Orthorhombic Zr3TaN2 from first principles

The starting structure is a calculated one from the Alexandria database (agm005801174).

Method
The geometry is from r2SCAN (our DFT code, 500 eV cutoff) under symmetry constraints. Single-point runs followed with the hybrid HSE06 (our DFT code). Values from PBEsol (our DFT code) and the machine-learned potential SevenNet-0 follow a separate relaxation.

Computing times, on virtual CPUs of a shared Intel Xeon server
Method | k-points | One run
r2SCAN (our DFT code) | 6×6×5 | 2 min on 1 CPU
r2SCAN (VASP) | 6×6×5 | not given
PBEsol (our DFT code) | 6×6×5 | 86 s on 1 CPU
r2SCAN+D3(BJ)-ATM (our DFT code) | 6×6×5 | 78 s on 1 CPU
HSE06 (our DFT code) | 6×6×5 | 1.9 min on 6 CPUs
HISS (our DFT code) | 6×6×5 | 1.7 min on 6 CPUs
SevenNet-0 | n/a | under 1 s on 1 CPU
One run is the wall time to compute the 12-atom cell from scratch, at fixed geometry with those k-points, plus any analysis of its bands, orbitals and charges, which differs between methods.

HSE06 tends to make a metal's bands too wide and its moments too large, so a GGA is often nearer to measurement. The density of states is a broadened average over interpolated bands, and can be 20% or more from the value at the Fermi level itself.

Structure
The crystal is orthorhombic (Cmcm). Its primitive cell in extended XYZ format, in Å:
12
Lattice="3.8405 -3.6963 0 3.8405 3.6963 0 0 0 6.4877" pbc="T T T"
N 0 0 0
N 0 0 3.244
N 3.841 0.086 1.622
N 3.841 -0.086 4.866
Zr 3.841 -2.155 1.622
Zr 3.841 2.155 4.866
Zr 2.249 0 0
Zr 5.432 0 0
Zr 5.432 0 3.244
Zr 2.249 0 3.244
Ta 3.841 2.221 1.622
Ta 3.841 -2.221 4.866

Properties
Property | r2SCAN | HSE06 | PBEsol | SevenNet-0
Formation energy (eV/atom) | −1.266 | n/a | −1.272 | −1.138
Volume per atom (Å³) | 15.35 | n/a | 15.01 | 15.62
Density of states within 0.4 eV of E_F (states/eV per atom) | 0.41 | 0.34 | 0.44 | n/a
Highest phonon at Γ (cm⁻¹) | n/a | n/a | 571 | 506

It has no band gap in r2SCAN, and the states at the Fermi level are mainly Zr d and Ta d. It has none in HSE06 or HISS either.

Stability
At 0 K, PBEsol finds it unstable, with imaginary vibration at the zone centre (down to 33i cm⁻¹).